TiCo3Al2 (P-3m1)

TiCo3Al2 was derived from TiNi3Al2 (P-3m1; itself made from NiAl by substitution) by replacing Ni by Co.

Method
Structure relaxed by PBEsol in the program VASP. Also run on that structure: r2SCAN (Quantum ESPRESSO). Relaxed separately: the machine-learned potential PET-OMat-S.

Computing times, on virtual CPUs of a shared server
Method | k-points | One run
PBEsol (VASP) | 11×11×8 | not given
r2SCAN (Quantum ESPRESSO) | 11×11×8 | 14 min on 16 CPUs
PET-OMat-S | n/a | under 1 s on 1 CPU
One run is the wall time to compute the 6-atom cell from scratch, at fixed geometry with those k-points, plus any analysis of its bands, orbitals and charges, which differs between methods.

The density of states is a broadened average over interpolated bands, and can be 20% or more from the value at the Fermi level itself. Bulk TiCo3Al2 was computed with parallel spins. At its relaxed geometry under PBEsol, one antiparallel start ends within 15 meV per magnetic atom, so the true order is left open.

Structure
The crystal is trigonal (P-3m1). Its primitive cell in POSCAR format:
TiCo3Al2
1.0
4.0383 0 0
-2.0191 3.4972 0
0 0 4.969
Al Ti Co
2 1 3
Direct
0.3333 0.6667 0.1628
0.6667 0.3333 0.8372
0 0 0.5
0.3333 0.6667 0.6649
0.6667 0.3333 0.3351
0 0 0

Properties
Property | Method and value
Formation energy (eV/atom) | PBEsol gives −0.626, PET-OMat-S gives −0.603
Spin moment per atom (μB) | PBEsol gives 0.15, r2SCAN gives 0.17
Volume per atom (Å³) | PBEsol gives 11.70, PET-OMat-S gives 12.08
Bulk modulus (GPa) | PET-OMat-S gives 175
Density of states at E_F (states/eV per atom) | PBEsol gives 0.58, r2SCAN gives 0.39

It has no band gap in PBEsol, and the states at the Fermi level are mainly Co d. The force field EAM disagrees on the volume per atom, giving 13.59 Å³.

Stability
At 0 K, PET-OMat-S finds no imaginary vibration in a supercell of 48 atoms.